Relaxed structures: RuIr2Si2

In RuIr2Si2, every Ru atom was replaced by Mo, Pd or W. Each began in the structure of RuIr2Si2, and the atoms and the lattice relaxed within its symmetry.

RuIr2Si2 (P-3m1), relaxed in LDA (GPAW):
{"group": "P-3m1", "cell": {"a": 3.945, "c": 5.073}, "sites": [["Ir", "2d", "1/3", "2/3", 0.3278], ["Ru", "1a", 0, 0, 0], ["Si", "2d", "1/3", "2/3", 0.8031]]}

RuIr2Si2 (P-3m1), relaxed in OFR2 (VASP):
{"group": "P-3m1", "cell": {"a": 3.973, "c": 5.111}, "sites": [["Ir", "2d", "1/3", "2/3", 0.3271], ["Ru", "1a", 0, 0, 0], ["Si", "2d", "1/3", "2/3", 0.8024]]}

RuIr2Si2 (P-3m1), relaxed in r2SCAN+rVV10 (VASP):
{"group": "P-3m1", "cell": {"a": 3.976, "c": 5.104}, "sites": [["Ir", "2d", "1/3", "2/3", 0.3275], ["Ru", "1a", 0, 0, 0], ["Si", "2d", "1/3", "2/3", 0.8041]]}

RuIr2Si2 (P-3m1), relaxed in vdW-DF-cx (SIESTA):
{"group": "P-3m1", "cell": {"a": 3.997, "c": 5.116}, "sites": [["Ir", "2d", "1/3", "2/3", 0.3271], ["Ru", "1a", 0, 0, 0], ["Si", "2d", "1/3", "2/3", 0.8044]]}

MoIr2Si2 (P-3m1), relaxed in PBEsol (our DFT code):
{"group": "P-3m1", "cell": {"a": 4.082, "c": 5.05}, "sites": [["Ir", "2d", "1/3", "2/3", 0.3153], ["Mo", "1a", 0, 0, 0], ["Si", "2d", "1/3", "2/3", 0.7931]]}

MoIr2Si2 (P-3m1), relaxed in LDA (GPAW):
{"group": "P-3m1", "cell": {"a": 4.059, "c": 5.028}, "sites": [["Ir", "2d", "1/3", "2/3", 0.3149], ["Mo", "1a", 0, 0, 0], ["Si", "2d", "1/3", "2/3", 0.7917]]}

MoIr2Si2 (P-3m1), relaxed in OFR2 (VASP):
{"group": "P-3m1", "cell": {"a": 4.085, "c": 5.075}, "sites": [["Ir", "2d", "1/3", "2/3", 0.3152], ["Mo", "1a", 0, 0, 0], ["Si", "2d", "1/3", "2/3", 0.7908]]}

MoIr2Si2 (P-3m1), relaxed in r2SCAN+rVV10 (VASP):
{"group": "P-3m1", "cell": {"a": 4.087, "c": 5.079}, "sites": [["Ir", "2d", "1/3", "2/3", 0.3165], ["Mo", "1a", 0, 0, 0], ["Si", "2d", "1/3", "2/3", 0.7921]]}

MoIr2Si2 (P-3m1), relaxed in HSE06 (our DFT code):
{"group": "P-3m1", "cell": {"a": 4.063, "c": 5.085}, "sites": [["Ir", "2d", "1/3", "2/3", 0.3198], ["Mo", "1a", 0, 0, 0], ["Si", "2d", "1/3", "2/3", 0.7933]]}

MoIr2Si2 (P-3m1), relaxed in vdW-DF-cx (SIESTA):
{"group": "P-3m1", "cell": {"a": 4.112, "c": 5.059}, "sites": [["Ir", "2d", "1/3", "2/3", 0.315], ["Mo", "1a", 0, 0, 0], ["Si", "2d", "1/3", "2/3", 0.7944]]}

PdIr2Si2 (P-3m1), relaxed in LDA (GPAW):
{"group": "P-3m1", "cell": {"a": 4.006, "c": 5.064}, "sites": [["Ir", "2d", "1/3", "2/3", 0.3177], ["Pd", "1a", 0, 0, 0], ["Si", "2d", "1/3", "2/3", 0.7913]]}

PdIr2Si2 (P-3m1), relaxed in OFR2 (VASP):
{"group": "P-3m1", "cell": {"a": 4.035, "c": 5.103}, "sites": [["Ir", "2d", "1/3", "2/3", 0.3166], ["Pd", "1a", 0, 0, 0], ["Si", "2d", "1/3", "2/3", 0.7897]]}

PdIr2Si2 (P-3m1), relaxed in r2SCAN+rVV10 (VASP):
{"group": "P-3m1", "cell": {"a": 4.038, "c": 5.1}, "sites": [["Ir", "2d", "1/3", "2/3", 0.3174], ["Pd", "1a", 0, 0, 0], ["Si", "2d", "1/3", "2/3", 0.7911]]}

PdIr2Si2 (P-3m1), relaxed in vdW-DF-cx (SIESTA):
{"group": "P-3m1", "cell": {"a": 4.066, "c": 5.086}, "sites": [["Ir", "2d", "1/3", "2/3", 0.3161], ["Pd", "1a", 0, 0, 0], ["Si", "2d", "1/3", "2/3", 0.7944]]}

WIr2Si2 (P-3m1), relaxed in PBEsol (our DFT code):
{"group": "P-3m1", "cell": {"a": 4.082, "c": 5.085}, "sites": [["Ir", "2d", "1/3", "2/3", 0.315], ["Si", "2d", "1/3", "2/3", 0.789], ["W", "1a", 0, 0, 0]]}

WIr2Si2 (P-3m1), relaxed in LDA (GPAW):
{"group": "P-3m1", "cell": {"a": 4.059, "c": 5.062}, "sites": [["Ir", "2d", "1/3", "2/3", 0.3147], ["Si", "2d", "1/3", "2/3", 0.788], ["W", "1a", 0, 0, 0]]}

WIr2Si2 (P-3m1), relaxed in OFR2 (VASP):
{"group": "P-3m1", "cell": {"a": 4.081, "c": 5.115}, "sites": [["Ir", "2d", "1/3", "2/3", 0.3155], ["Si", "2d", "1/3", "2/3", 0.7871], ["W", "1a", 0, 0, 0]]}

WIr2Si2 (P-3m1), relaxed in r2SCAN+rVV10 (VASP):
{"group": "P-3m1", "cell": {"a": 4.081, "c": 5.121}, "sites": [["Ir", "2d", "1/3", "2/3", 0.3168], ["Si", "2d", "1/3", "2/3", 0.7884], ["W", "1a", 0, 0, 0]]}

WIr2Si2 (P-3m1), relaxed in vdW-DF-cx (SIESTA):
{"group": "P-3m1", "cell": {"a": 4.113, "c": 5.09}, "sites": [["Ir", "2d", "1/3", "2/3", 0.315], ["Si", "2d", "1/3", "2/3", 0.7914], ["W", "1a", 0, 0, 0]]}
